Orthorhombic CsRbV2F10 from first principles

The starting structure is that of RbCrF5 (Pmc21), with Cr replaced by V, and the Rb on one of its sites replaced by Cs.

VASP relaxed the atoms and the lattice in PBE+U, with PBE PAW potentials (F, V_pv, Rb_sv, Cs_sv), a 520 eV cutoff, Gaussian smearing of 0.05 eV, U = 3.25 eV on V d and 4×3×2 k-points along the computed cell's own vectors. r2SCAN was run once at that geometry, with no U, from the same starting spins. The spins are collinear and spin–orbit coupling is left out, so no moment has an orbital part. An atom's moment is the part within a sphere round it, so the atoms' moments needn't add up to the cell's. In a test, such moments on V to Ni lay typically 0.2 to 0.4 μB from measured ordered moments. In a test, a search of spin orders like the one below ended with antiparallel spins for three in four known antiferromagnets, and with parallel ones for seven in eight ferromagnets.

Computing times, on virtual CPUs of a shared Intel Xeon server
Method | k-points | Work | Runs | Total CPU time
PBE+U (VASP) | 4×3×2 | 1 cell of 28 atoms, relaxed | 7 | 7.2 h
r2SCAN (VASP) | 4×3×2 | 1 cell of 28 atoms, fixed geometry | 1 | 2.7 h
A total includes any relaxation, mostly from another method's geometry, and further runs for band edges, spin states, other properties or references, whose cells and meshes can differ.

The PBE+U formation energy is against the pure elements, each relaxed by the same method but with no U on V. It includes the fitted corrections of Wang et al. (2021) that the Materials Project uses: −0.462 eV for each F and −1.700 eV for each V. In a test on known compounds, such values lay typically 0.05 eV per atom from measured enthalpies, and over 0.18 in one case of ten. It doesn't show whether the crystal is stable against other compounds.

The crystal is orthorhombic (Pmc21). Its 28-atom cell in fractional coordinates:
a, b, c = 5.802, 8.06, 10.875 Å; α, β, γ = 90°, 90°, 90°
F 0.2744 0.5387 0.9117
F 0.7489 0.7115 0.2441
F 0.2276 0.0469 0.2417
F 0.7489 0.2885 0.7441
F 0.5 0.2468 0.947
F 0.7724 0.9531 0.7417
F 0.5 0.5478 0.7003
F 0.2276 0.9531 0.7417
F 0 0.8555 0.0794
F 0.7724 0.0469 0.2417
F 0.5 0.4522 0.2003
F 0.7256 0.4613 0.4117
F 0.2511 0.7115 0.2441
F 0 0.8671 0.4107
F 0 0.1445 0.5794
F 0.2511 0.2885 0.7441
F 0 0.1329 0.9107
F 0.2744 0.4613 0.4117
F 0.5 0.7532 0.447
F 0.7256 0.5387 0.9117
V 0 0.8863 0.2452
V 0.5 0.5862 0.3354
V 0.5 0.4138 0.8354
V 0 0.1137 0.7452
Rb 0.5 0.8742 0.9708
Rb 0.5 0.1258 0.4708
Cs 0 0.373 0.1276
Cs 0 0.627 0.6276

Spin moments in μB, in the same order of atoms:
PBE+U: 0.01 0.00 0.01 0.00 −0.03 −0.01 −0.02 −0.01 −0.03 0.01 0.02 −0.01 0.00 −0.03 0.03 0.00 0.03 −0.01 0.03 0.01 0.98 −0.99 0.99 −0.98 0.00 0.00 0.00 0.00
r2SCAN: 0.02 0.00 0.02 0.00 −0.03 −0.02 −0.03 −0.02 −0.03 0.02 0.03 −0.02 0.00 −0.03 0.03 0.00 0.03 −0.02 0.03 0.02 0.96 −0.96 0.96 −0.96 0.00 0.00 0.00 0.00

Property | Method and value
Net spin moment of the 28-atom cell | PBE+U gives 0.00 μB, r2SCAN gives 0.00 μB
Formation energy | PBE+U gives −3.171 eV/atom
Volume | PBE+U gives 18.16 Å³ per atom

In PBE+U the state given has antiparallel spins that cancel, and a gap at the computed k-points. Its spins started with sizes of 3 μB on V. The crystal was first relaxed from a start with parallel spins, and two other patterns of signs were then tried at that geometry. The lower lay 4 meV per atom of V below the first state, so it was relaxed in its turn and is the one given. The first had parallel spins, with a net moment of 4.00 μB for this cell. So small a difference leaves the true order open. The relaxation kept the symmetry of the atoms and their starting spins. Any distortions of under 0.02 Å were then averaged out.